Relaxed structures: PtAs2

In PtAs2, a fraction x of the Pt atoms was replaced by Pd. Every composition used one cell of 12 atoms with 4 of these sites, and the atoms and the lattice relaxed.

PtAs2 (Pa-3), relaxed in LDA (GPAW):
{"group": "Pa-3", "cell": {"a": 5.944}, "sites": [["As", "8c", 0.117, 0.617, 0.883], ["Pt", "4a", 0, 0, 0]]}

PdPt3As8 (R-3), relaxed in PBEsol (VASP):
{"group": "R-3", "cell": {"a": 8.468, "c": 10.353}, "sites": [["As", "6c", 0, 0, 0.3829], ["As", "18f", 0.0105, 0.2553, 0.8728], ["Pd", "3a", 0, 0, 0], ["Pt", "9e", 0, 0.5, 0]]}

PdPtAs4 (P21/c), relaxed in PBEsol (VASP):
{"group": "P2_1/c", "cell": {"a": 5.985, "b": 5.985, "c": 5.984, "beta": 90.12}, "sites": [["As", "4e", 0.1173, 0.1181, 0.3831], ["As", "4e", 0.3825, 0.6166, 0.3825], ["Pd", "2a", 0, 0, 0], ["Pt", "2d", 0.5, 0, 0.5]]}

PdPtAs4 (P21/c), relaxed in LDA (GPAW):
{"group": "P2_1/c", "cell": {"a": 5.943, "b": 5.942, "c": 5.942, "beta": 90.11}, "sites": [["As", "4e", 0.117, 0.6181, 0.8829], ["As", "4e", 0.3824, 0.1165, 0.8826], ["Pd", "2a", 0, 0, 0], ["Pt", "2d", 0.5, 0, 0.5]]}

Pd3PtAs8 (R-3), relaxed in PBEsol (VASP):
{"group": "R-3", "cell": {"a": 8.463, "c": 10.37}, "sites": [["As", "6c", 0, 0, 0.1178], ["As", "18f", 0.01, 0.7551, 0.372], ["Pd", "9d", 0, 0.5, 0.5], ["Pt", "3b", 0, 0, 0.5]]}

PdAs2 (Pa-3), relaxed in PBEsol (VASP):
{"group": "Pa-3", "cell": {"a": 5.986}, "sites": [["As", "8c", 0.1176, 0.6176, 0.8824], ["Pd", "4a", 0, 0, 0]]}

PdAs2 (Pa-3), relaxed in LDA (GPAW):
{"group": "Pa-3", "cell": {"a": 5.94}, "sites": [["As", "8c", 0.1176, 0.6176, 0.8824], ["Pd", "4a", 0, 0, 0]]}
